Monoclinic InB2AlP4 from first principles

InB2AlP4 was derived from InGa2AlP4 (Pm; itself made from InGaP2 by substitution) by replacing Ga by B.

How was it computed?
The geometry is from r2SCAN (our DFT code, 500 eV cutoff) under symmetry constraints. Values from the hybrid HSE06 (our DFT code) and PBEsol (our DFT code) follow a separate relaxation.

Computing times, on virtual CPUs of a shared AMD EPYC server
Method | k-points | One run
r2SCAN (our DFT code) | 6×10×6 | 85 s on 1 CPU
PBEsol (our DFT code) | 6×10×6 | 51 s on 1 CPU
r2SCAN+D3(BJ) (GPAW) | 6×10×6 | not given
rMGGAC (VASP) | 6×10×6 | not given
HSE06 (our DFT code) | 3×4×3 | 44 s on 1 CPU
One run is the wall time to compute the 8-atom cell from scratch, at fixed geometry with those k-points, plus any analysis of its bands, orbitals and charges, which differs between methods. Semilocal runs correct the energies, forces and stresses of HSE06 (our DFT code) for a coarse k-mesh, and a single run's time leaves them out.

The formation energy's elemental references include orthorhombic P. The HSE06 k-mesh is coarse, which can put its gap about 0.05 eV off.

Where are the atoms?
The crystal is monoclinic (Pm). Its primitive cell in JSON:
{"lattice_angstrom": [[6.2259, 0.0, 0.0051], [0.0, 3.596, 0.0], [-2.0703, 0.0, 6.1176]], "species": ["Al", "P", "P", "P", "P", "B", "B", "In"], "fractional": [[0.4997, 0.0, 0.5007], [0.8786, 0.0, 0.675], [0.368, 0.0, 0.1005], [0.4019, 0.5, 0.6689], [0.8605, 0.5, 0.0844], [0.9955, 0.0, 0.9915], [0.4991, 0.5, 0.9922], [0.9966, 0.5, 0.4868]]}

What does the calculation predict?
Band gap (eV): r2SCAN gives 0.38, HSE06 gives 0.74, PBEsol gives 0.00
Formation energy (eV/atom): r2SCAN gives −0.106, HSE06 gives −0.085, PBEsol gives −0.028
Volume per atom (Å³): r2SCAN gives 17.12, HSE06 gives 16.98, PBEsol gives 16.79
Bulk modulus (GPa): PBEsol gives 96

In r2SCAN the valence edge is mainly P p. Local-orbital vdW-DF2 in the program SIESTA disagrees on the volume per atom, giving 18.78 Å³.

What is known of its stability?
At 0 K, r2SCAN finds no imaginary vibration at the zone centre.